Monoclinic Ca4MnFe8O17 from first principles

The starting structure is that of Ca4Fe9O17 (C2), with the Fe on one of its sites replaced by Mn.

Method
VASP relaxed the atoms and the lattice in PBE+U, with PBE PAW potentials (O, Ca_pv, Mn_pv, Fe_pv), a 520 eV cutoff, Gaussian smearing of 0.05 eV, U = 3.9 eV on Mn d, U = 5.3 eV on Fe d and 4×4×2 k-points along the computed cell's own vectors. r2SCAN was run once at that geometry, with no U, from the same starting spins. The spins are collinear and spin–orbit coupling is left out, so no moment has an orbital part. An atom's moment is the part within a sphere round it, so the atoms' moments needn't add up to the cell's. In a test, such moments on V to Ni lay typically 0.2 to 0.4 μB from measured ordered moments. In a test, a search of spin orders like the one below ended with antiparallel spins for three in four known antiferromagnets, and with parallel ones for seven in eight ferromagnets.

Computing times, on virtual CPUs of a shared Intel Xeon server
Method | k-points | Work | Runs | Total CPU time
PBE+U (VASP) | 4×4×2 | 1 cell of 30 atoms, relaxed | 12 | 24 h
r2SCAN (VASP) | 4×4×2 | 1 cell of 30 atoms, fixed geometry | 1 | 3 h
A total includes any relaxation, mostly from another method's geometry, and further runs for band edges, spin states, other properties or references, whose cells and meshes can differ.

The PBE+U formation energy is against the pure elements, each relaxed by the same method but with no U on Mn or Fe. It includes the fitted corrections of Wang et al. (2021) that the Materials Project uses: −0.687 eV for each O, −1.668 eV for each Mn and −2.256 eV for each Fe. In a test on known compounds, such values lay typically 0.05 eV per atom from measured enthalpies, and over 0.18 in one case of ten. It doesn't show whether the crystal is stable against other compounds.

Results
Net spin moment of the 30-atom cell: PBE+U gives 15.00 μB, r2SCAN gives 14.58 μB
Formation energy: PBE+U gives −2.181 eV/atom
Volume: PBE+U gives 12.16 Å³ per atom

In PBE+U the state given has antiparallel spins that don't cancel, and a gap at the computed k-points. Its spins started with sizes of 5 μB on Mn and 5 μB on Fe. The crystal was first relaxed from a start with parallel spins, and two other patterns of signs were then tried at that geometry. The lower lay 88 meV per atom of Fe or Mn below the first state, so it was relaxed in its turn and is the one given. The first had parallel spins, with a net moment of 44.11 μB for this cell. An order that wasn't tried may lie lower. The relaxation kept the symmetry of the atoms and their starting spins. Any distortions of under 0.02 Å were then averaged out.

Structure
The crystal is monoclinic, C2 (No. 5), with a = 10.570 Å, b = 6.074 Å, c = 11.487 Å, β = 98.5°. These and the sites are of the conventional cell, and the computed one has 30 atoms.

Element | Site | Position | Spin moment in PBE+U (μB) | Spin moment in r2SCAN (μB)
O | 4c | 0.1686, 0.0000, 0.0224 | 0.07 | 0.09
O | 4c | 0.0059, 0.1527, 0.1735 | −0.20 | −0.24
O | 4c | 0.2119, 0.6364, 0.1720 | −0.02 | −0.04
O | 4c | 0.3664, 0.2046, 0.1689 | −0.02 | −0.04
O | 2a | 0, 0.4947, 0 | 0.07 | 0.09
O | 4c | 0.1618, 0.2545, 0.3998 | 0.22 | 0.26
O | 4c | 0.3538, 0.2590, 0.5982 | 0.26 | 0.33
O | 4c | 0.3970, 0.4925, 0.3964 | 0.04 | 0.05
O | 4c | 0.3955, 0.0094, 0.4020 | 0.23 | 0.28
Ca | 4c | 0.0400, 0.4975, 0.2559 | 0.01 | 0.00
Ca | 4c | 0.2072, 0.0027, 0.2455 | 0.01 | 0.01
Mn | 2b | 0, 0.2466, 1/2 | 4.54 | 4.28
Fe | 4c | 0.1673, 0.6650, 0.0012 | 4.24 | 3.98
Fe | 2a | 0, 0.1623, 0 | −4.23 | −3.99
Fe | 4c | 0.3698, 0.4959, 0.2289 | −4.17 | −3.91
Fe | 4c | 0.2525, 0.0061, 0.5076 | 4.28 | 4.09
Fe | 2b | 0, 0.7470, 1/2 | 4.28 | 4.09